HgPb4SSe4 (I4/m)

This crystal was derived from MgPb4SSe4 (I4/m; itself made from PbSe by substitution) by replacing Mg by Hg.

r2SCAN: meta-GGA DFT (VASP), gave the structure
HSE06: hybrid DFT (VASP), at the r2SCAN geometry
PBEsol: plane-wave DFT (VASP), relaxed for itself

Computing times, on virtual CPUs of a shared Intel Xeon server
Method | k-points | One run
r2SCAN (VASP) | 5×5×5 | not given
r2SCAN (GPAW) | 5×5×5 | 9.1 min on 4 CPUs
PBEsol (VASP) | 5×5×5 | not given
rSCAN (VASP) | 5×5×5 | not given
HLE17 (VASP) | 5×5×5 | not given
HSE06 (VASP) | 3×3×3 | not given
One run is the wall time to compute the 10-atom cell from scratch, at fixed geometry with those k-points, plus any analysis of its bands, orbitals and charges, which differs between methods.

A machine-learned potential finds that this structure, once disturbed, distorts and gains at least 7 meV per atom. Spin-orbit coupling is left out of the properties listed below, though the crystal holds Hg and Pb. The formation energy's elemental references include the S8 molecule.

The crystal is tetragonal (I4/m). Its primitive cell in POSCAR format:
HgPb4SSe4
1.0
-4.7562 4.7562 -3.0809
4.7562 -4.7562 -3.0809
-4.7562 -4.7562 3.0809
Hg S Se Pb
1 1 4 4
Direct
0.5 0.5 0
0 0 0
0.2154 0.4049 0.6203
0.7846 0.5951 0.3797
0.4049 0.7846 0.1894
0.5951 0.2154 0.8106
0.9043 0.2898 0.1942
0.0957 0.7102 0.8058
0.7102 0.9043 0.6145
0.2898 0.0957 0.3855

Hg has 2 S at 3.08 and 4 Se at 2.85 Å; Pb has 1 S at 2.90 and 5 Se at 3.03 to 3.16 Å.

At 0 K, the machine-learned potential PET-MAD-S 1.6 finds it unstable, with imaginary vibration at the zone centre (down to 28i cm⁻¹).

Band gap (eV): r2SCAN gives 0.28, HSE06 gives 0.58, PBEsol gives 0.00
Formation energy (eV/atom): r2SCAN gives −0.545, PBEsol gives −0.431
Volume per atom (Å³): r2SCAN gives 27.88, PBEsol gives 26.86